Monoclinic FeIr2 from first principles

The starting structure is a calculated one from the Alexandria database (agm003197260).

VASP relaxed the cell in PBEsol, with PBE PAW potentials (Fe, Ir), a 500 eV cutoff, Gaussian smearing of 0.1 eV. That geometry also served for r2SCAN (VASP). A copy was also relaxed with the machine-learned potential PET-OMat-S.

Computing times, on virtual CPUs of a shared Intel Xeon server
Method | k-points | One run
PBEsol (VASP) | 9×6×5 | not given
r2SCAN (VASP) | 9×6×5 | not given
PET-OMat-S | n/a | under 1 s on 1 CPU
PBEsol+DMFT (w2dynamics) | 10×10×10 | 7.6 min on 8 CPUs
One run is the wall time to compute the 12-atom cell from scratch, at fixed geometry with those k-points, plus any analysis of its bands, orbitals and charges, which differs between methods. DMFT's k-points and times are for primitive cells, which can have fewer atoms, and one run covers its bands and all the iterations of its loop.

To within 0.02 Å, the relaxed crystal has the higher symmetry Cmcm. In a test of crystals so near a higher symmetry, about one in twenty had stopped over 1 meV per atom short of its minimum. The density of states is a broadened average over interpolated bands, and can be 20% or more from the value at the Fermi level itself. Bulk FeIr2 was computed with one antiparallel order, which can lower its symmetry. At its relaxed geometry under PBEsol, the parallel order ends about 45 meV per magnetic atom higher, and no other order was tried.

Property | PBEsol | PET-OMat-S | r2SCAN
Formation energy (eV/atom) | −0.048 | −0.048 | n/a
Volume per atom (Å³) | 13.13 | 13.15 | n/a
Bulk modulus (GPa) | n/a | 301 | n/a
Density of states within 0.4 eV of E_F (states/eV per atom) | 1.09 | n/a | 0.82

It has no band gap in PBEsol, and the states at the Fermi level are mainly Ir d and Fe d. Dynamical mean-field theory (PBEsol+DMFT in w2dynamics; U = 6.6 eV and J = 0.82 eV on Fe d) describes the paramagnet at 600 K. Such results depend on U and J. The paramagnet is a metal whose quasiparticles are damped, so its mass enhancement is rough. It has a mass enhancement of 1.9 and unscreened d moments of up to 1.1 μB.

At 0 K, PET-OMat-S finds no imaginary vibration in a supercell of 48 atoms.

data_FeIr2
_symmetry_space_group_name_H-M 'P21/m'
_symmetry_Int_Tables_number 11
_cell_length_a 3.698
_cell_length_b 3.779
_cell_length_c 5.932
_cell_angle_alpha 90
_cell_angle_beta 108.1
_cell_angle_gamma 90
loop_
_atom_site_label
_atom_site_fract_x
_atom_site_fract_y
_atom_site_fract_z
Fe1 0.0824 0.75 0.1653
Ir1 0.5792 0.25 0.1622
Ir2 0.2488 0.25 0.4981